Orthorhombic Zr4Nb4Sn3Ge from first principles

This crystal was modelled from ZrNbSn (I4/mmm) by replacing 25% of the Sn by Ge in an ordered pattern.

Structure relaxed by r2SCAN in a DFT program. Relaxed separately: PBEsol and the machine-learned potential PET-OMat-S.

Computing times, on virtual CPUs of a shared AMD EPYC server
Method | k-points | One run
r2SCAN | 5×5×5 | 1.7 min on 1 CPU
PBEsol | 5×5×5 | 60 s on 1 CPU
PET-OMat-S | n/a | under 1 s on 1 CPU
One run is the wall time to compute the 12-atom cell from scratch, at fixed geometry with those k-points, plus any analysis of its bands, orbitals and charges, which differs between methods.

The density of states is a broadened average over interpolated bands, and can be 20% or more from the value at the Fermi level itself.

Method | Formation energy (eV/atom) | Volume per atom (Å³) | Bulk modulus (GPa) | Density of states within 0.4 eV of E_F (states/eV per atom)
r2SCAN | −0.526 | 20.63 | n/a | 0.56
PBEsol | −0.515 | 20.04 | n/a | 0.59
PET-OMat-S | −0.458 | 20.82 | 127 | n/a

It has no band gap in r2SCAN, and the states at the Fermi level are mainly Nb d and Zr d.

At 0 K, PBEsol finds a vibration that is very soft or unstable.

Orthorhombic, Amm2 (No. 38), with a = 5.675 Å, b = 5.673 Å, c = 15.380 Å
Zr 2a (0, 0, 0.8207), 2b (1/2, 0, 0.3284), 2b (1/2, 0, 0.6717), 2a (0, 0, 0.1707)
Nb 8f (0.247, 0.253, 0.0022)
Ge 2a (0, 0, 0.6344)
Sn 2b (1/2, 0, 0.1381), 2b (1/2, 0, 0.8646), 2a (0, 0, 0.3625)